Relaxed structures: SnSi4C5

In SnSi4C5, one C atom in 15 (site 4 of 5) was replaced by B or N. All runs used one cell of 30 atoms, in which the atoms and the lattice relaxed.

B substituting for C (site 4 of 5) in SnSi4C5 (R3m), 1 in 15, relaxed in PBEsol (VASP):
30
Lattice="0 5.5082 0.0001 -4.77 2.7541 0.0001 0 -1.8357 13.1748" pbc="T T T"
Si -3.176 1.836 0.484
Si -0.004 1.836 0.484
Si -1.59 4.589 0.484
C -3.172 1.835 2.349
C -0.008 1.835 2.349
C -1.59 4.593 2.349
Sn -4.764 2.751 3.313
Sn -1.59 2.761 3.32
Sn -3.186 5.505 3.313
C -4.759 2.748 5.481
C -1.59 2.767 5.484
C -3.191 5.502 5.481
Si -1.59 0.918 6.084
Si -3.18 3.673 6.112
Si 0 3.673 6.112
B -1.59 0.918 8.015
C -3.18 3.672 8.008
C 0 3.672 8.008
Si -3.211 1.854 8.649
Si -4.739 4.609 8.649
Si -1.59 4.554 8.649
C -3.201 1.848 10.564
C -4.749 4.602 10.564
C -1.59 4.566 10.565
Si -1.59 0.919 11.125
Si -3.18 3.672 11.166
Si 0 3.672 11.166
C -1.59 0.919 13.043
C -3.181 3.672 13.067
C -4.769 6.426 13.067

N substituting for C (site 4 of 5) in SnSi4C5 (R3m), 1 in 15, relaxed in PBEsol (VASP):
30
Lattice="0 5.4932 -0.0003 -4.7558 2.7466 -0.0001 0 -1.8317 13.0076" pbc="T T T"
Si -3.172 1.831 0.499
Si -4.754 4.577 0.499
Si -1.585 4.578 0.499
C -3.173 1.83 2.345
C -4.753 4.576 2.345
C -1.585 4.577 2.345
Sn -0.002 0 3.274
Sn -1.585 2.744 3.27
Sn -3.168 5.494 3.273
C -0.007 0.003 5.467
C -1.585 2.738 5.465
C -3.164 5.496 5.467
Si -1.585 0.915 6.011
Si -3.17 3.662 6.021
Si 0 3.662 6.021
N -1.585 0.916 7.897
C -3.171 3.662 7.903
C 0 3.662 7.903
Si -3.191 1.843 8.51
Si -4.736 4.589 8.51
Si -1.585 4.554 8.51
C -3.158 1.824 10.384
C -0.012 1.824 10.384
C -1.585 4.592 10.384
Si -1.585 0.915 11.018
Si -3.171 3.662 10.999
Si 0 3.662 10.999
C -1.585 0.915 12.895
C -3.17 3.662 12.883
C 0 3.662 12.883
